Orthorhombic In4P2SbAs from first principles

This crystal was derived from In2PAs (P-4m2) by making a 1 + 1 superlattice of As and Sb (100) planes ({110} on the underlying cubic axes).

Method
PBEsol: plane-wave DFT (VASP), gave the structure
PET-MAD-S 1.6: machine-learned potential, relaxed for itself
r2SCAN: meta-GGA DFT (GPAW), at the PBEsol geometry

Computing times, on virtual CPUs of a shared server
Method | k-points | One run
PBEsol (VASP) | 6×4×3 | not given
r2SCAN (GPAW) | 6×4×3 | 3.4 min on 6 CPUs
PET-MAD-S 1.6 | n/a | under 1 s on 1 CPU
One run is the wall time to compute the 8-atom cell from scratch, at fixed geometry with those k-points, plus any analysis of its bands, orbitals and charges, which differs between methods.

The formation energy's elemental references include orthorhombic P.

Structure
The crystal is orthorhombic (Pmm2). Its primitive cell in POSCAR format:
In4P2SbAs
1.0
4.3013 0 0
0 6.0919 0
0 0 8.6256
P Sb As In
2 1 1 4
Direct
0 0.4995 0.9925
0 0.4995 0.5075
0.5 0.9991 0.25
0.5 0.9999 0.75
0 0.285 0.25
0 0.2502 0.75
0.5 0.7334 0.988
0.5 0.7334 0.512

Properties
Method | Band gap (eV) | Formation energy (eV/atom) | Volume per atom (Å³) | Bulk modulus (GPa)
PBEsol | 0.00 | −0.137 | 28.25 | n/a
PET-MAD-S 1.6 | n/a | −0.310 | 28.49 | 56
r2SCAN | 0.18 | n/a | n/a | n/a

It has no band gap in PBEsol.

Stability
At 0 K, PBEsol finds no imaginary vibration at the zone centre.